LiMnI4 (P2/m)

The starting structure is a calculated one from the Alexandria database (agm005743031).

Method
The geometry is from r2SCAN+rVV10 (VASP, 520 eV cutoff) under symmetry constraints. Single-point runs followed with the hybrid HSE06 (VASP). Values from rev-vdW-DF2 (VASP) follow a separate relaxation.

Computing times, on virtual CPUs of a shared Intel Xeon server
Method | k-points | One run
r2SCAN+rVV10 (VASP) | 5×8×5 | not given
rev-vdW-DF2 (VASP) | 5×8×5 | not given
r2SCAN (VASP) | 5×8×5 | not given
HSEsol (VASP) | 3×5×3 | not given
HSE06 (VASP) | 6×8×6 | not given
PBEsol+DMFT (w2dynamics) | 8×6×6 | 7.9 min on 8 CPUs
One run is the wall time to compute the 6-atom cell from scratch, at fixed geometry with those k-points, plus any analysis of its bands, orbitals and charges, which differs between methods. HSE06 (VASP) takes its exact exchange from every second k-point along each axis. DMFT's k-points and times are for primitive cells, which can have fewer atoms, and one run covers its bands and all the iterations of its loop.

A machine-learned potential finds that this structure, once disturbed, distorts and gains at least 9 meV per atom. The formation energy's elemental references include the I2 molecule and antiferromagnetic fcc Mn. HSE06 tends to make a metal's bands too wide and its moments too large, so a GGA is often nearer to measurement. The density of states is a broadened average over interpolated bands, and can be 20% or more from the value at the Fermi level itself. The spins were started parallel, and another order may lie lower.

Structure
The crystal is monoclinic, P2/m (No. 10), with a = 6.993 Å, b = 4.086 Å, c = 7.007 Å, β = 107.0°. Its sites are Li 1a (0, 0, 0); Mn 1f (0, 1/2, 1/2); I 2m (0.247, 0, 0.737), 2n (0.238, 1/2, 0.258).

Properties
Property | r2SCAN+rVV10 | HSE06 | rev-vdW-DF2
Formation energy (eV/atom) | −1.096 | n/a | −0.911
Spin moment per atom (μB) | 0.67 | 0.67 | 0.67
Volume per atom (Å³) | 31.91 | n/a | 31.29
Density of states at E_F (states/eV per atom) | 0.36 | 0.16 | 0.32

It has no band gap in r2SCAN+rVV10, and the states at the Fermi level are mainly I p and Mn d. It has none in HSE06 either. r2SCAN-L in the program VASP has no result, as it failed a test of convergence. Dynamical mean-field theory (PBEsol+DMFT in w2dynamics; U = 6.8 eV and J = 0.76 eV on Mn d; a static U of 3 eV on I p) describes the paramagnet at 600 K. Such results depend on U and J, and some true Mott insulators stay metals. The paramagnet is a bad metal, in which d electrons of Mn scatter too strongly to form quasiparticles, so it has no mass enhancement. It has unscreened d moments of up to 4.4 μB.